Orthorhombic Rb2MnO2 from first principles

The starting structure is that of Rb2CdO2 (Pbcn), with Cd replaced by Mn.

Method
VASP relaxed the atoms and the lattice in PBE+U, with PBE PAW potentials (O, Mn_pv, Rb_sv), a 520 eV cutoff, Gaussian smearing of 0.05 eV, U = 3.9 eV on Mn d and 2×4×4 k-points along the computed cell's own vectors. r2SCAN was run once at that geometry, with no U, from the same starting spins. The spins are collinear and spin–orbit coupling is left out, so no moment has an orbital part. An atom's moment is the part within a sphere round it, so the atoms' moments needn't add up to the cell's. In a test, such moments on V to Ni lay typically 0.2 to 0.4 μB from measured ordered moments. In a test, a search of spin orders like the one below ended with antiparallel spins for three in four known antiferromagnets, and with parallel ones for seven in eight ferromagnets.

Computing times, on virtual CPUs of a shared Intel Xeon server
Method | k-points | Work | Runs | Total CPU time
PBE+U (VASP) | 2×4×4 | 1 cell of 20 atoms, relaxed | 9 | 4.4 h
r2SCAN (VASP) | 2×4×4 | 1 cell of 20 atoms, fixed geometry | 1 | 56 min
A total includes any relaxation, mostly from another method's geometry, and further runs for band edges, spin states, other properties or references, whose cells and meshes can differ.

The PBE+U formation energy is against the pure elements, each relaxed by the same method but with no U on Mn. It includes the fitted corrections of Wang et al. (2021) that the Materials Project uses: −0.687 eV for each O and −1.668 eV for each Mn. In a test on known compounds, such values lay typically 0.05 eV per atom from measured enthalpies, and over 0.18 in one case of ten. It doesn't show whether the crystal is stable against other compounds.

Results
Net spin moment of the 20-atom cell: PBE+U gives 0.00 μB, r2SCAN gives 0.00 μB
Formation energy: PBE+U gives −1.571 eV/atom
Volume: PBE+U gives 20.66 Å³ per atom

In PBE+U the state given has antiparallel spins that cancel, and a gap at the computed k-points. Its spins started with sizes of 5 μB on Mn. The crystal was first relaxed from a start with parallel spins, and two other patterns of signs were then tried at that geometry. The lower lay 58 meV per atom of Mn below the first state, so it was relaxed in its turn and is the one given. The first had parallel spins, with a net moment of 20.00 μB for this cell. An order that wasn't tried may lie lower. The relaxation kept the symmetry of the atoms and their starting spins. Any distortions of under 0.02 Å were then averaged out.

Structure
The crystal is orthorhombic (Pbcn). Its 20-atom cell in fractional coordinates:
a, b, c = 10.986, 6.529, 5.76 Å; α, β, γ = 90°, 90°, 90°
O 0.093 0.178 0.5072
O 0.093 0.822 0.0072
O 0.407 0.678 0.5072
O 0.593 0.322 0.4928
O 0.907 0.822 0.4928
O 0.907 0.178 0.9928
O 0.407 0.322 0.0072
O 0.593 0.678 0.9928
Mn 0.5 0.4858 0.75
Mn 0.5 0.5142 0.25
Mn 0 0.9858 0.75
Mn 0 0.0142 0.25
Rb 0.3454 0.133 0.4521
Rb 0.8454 0.367 0.5479
Rb 0.3454 0.867 0.9521
Rb 0.8454 0.633 0.0479
Rb 0.6546 0.867 0.5479
Rb 0.1546 0.633 0.4521
Rb 0.1546 0.367 0.9521
Rb 0.6546 0.133 0.0479

Spin moments in μB, in the same order of atoms:
PBE+U: 0.00 0.00 0.00 0.00 0.00 0.00 0.00 0.00 4.48 −4.48 −4.48 4.48 0.00 0.00 0.00 0.00 0.00 0.00 0.00 0.00
r2SCAN: 0.00 0.00 0.00 0.00 0.00 0.00 0.00 0.00 4.33 −4.33 −4.33 4.33 0.00 0.00 0.00 0.00 0.00 0.00 0.00 0.00